Relaxed structures: Nb4WMo

In Nb4WMo, a fraction x of the W atoms was replaced by Re. Every composition used one cell of 12 atoms with 2 of these sites, and the atoms and the lattice relaxed.

Nb4WMo (P2/m), relaxed in PBEsol (VASP):
{"group": "P2/m", "cell": {"a": 4.534, "b": 4.544, "c": 5.366, "beta": 114.9}, "sites": [["Mo", "1e", 0.5, 0.5, 0], ["Nb", "2m", 0.3375, 0, 0.6748], ["Nb", "2n", 0.1618, 0.5, 0.3236], ["W", "1a", 0, 0, 0]]}

Nb4ReMo (P2/m), relaxed in PBEsol (VASP):
{"group": "P2/m", "cell": {"a": 4.522, "b": 4.519, "c": 5.347, "beta": 114.99}, "sites": [["Mo", "1e", 0.5, 0.5, 0], ["Nb", "2m", 0.3383, 0, 0.6763], ["Nb", "2n", 0.1611, 0.5, 0.3228], ["Re", "1a", 0, 0, 0]]}
